Relaxed structures: WN

Films of WN with (11-20) faces were cut to different thicknesses. Each has the bulk's composition, and bare surfaces. The in-plane lattice was held at the bulk's, and all atoms relaxed.

The (11-20) surface of WN (P-6m2), 11.5 Å film, relaxed in PBE (VASP):
16
Lattice="2.9068 0 0 0 4.9733 0 0 0 23.0497" pbc="T T F"
N 0 4.132 6.571
W 1.453 2.603 6.678
N 0 1.605 7.913
W 1.453 4.942 7.855
W 1.453 2.463 9.35
N 0 4.141 9.391
W 1.453 0.002 10.769
N 0 1.663 10.796
W 1.453 2.489 12.28
N 0 4.15 12.254
N 0 1.655 13.659
W 1.453 4.949 13.7
N 0 4.091 15.137
W 1.453 2.455 15.195
W 1.453 0.116 16.371
N 0 1.645 16.478

The (11-20) surface of WN (P-6m2), 14.4 Å film, relaxed in PBE (VASP):
20
Lattice="2.9068 0 0 0 4.9733 0 0 0 25.921" pbc="T T F"
N 0 4.128 6.569
W 1.453 2.603 6.673
N 0 1.61 7.91
W 1.453 4.949 7.857
W 1.453 2.47 9.357
N 0 4.146 9.384
N 0 1.652 10.801
W 1.453 4.971 10.802
N 0 4.144 12.247
W 1.453 2.482 12.269
N 0 1.658 13.674
W 1.453 4.968 13.652
W 1.453 2.484 15.119
N 0 4.138 15.12
N 0 1.659 16.537
W 1.453 4.957 16.564
N 0 4.097 18.011
W 1.453 2.462 18.064
W 1.453 0.117 19.248
N 0 1.641 19.352
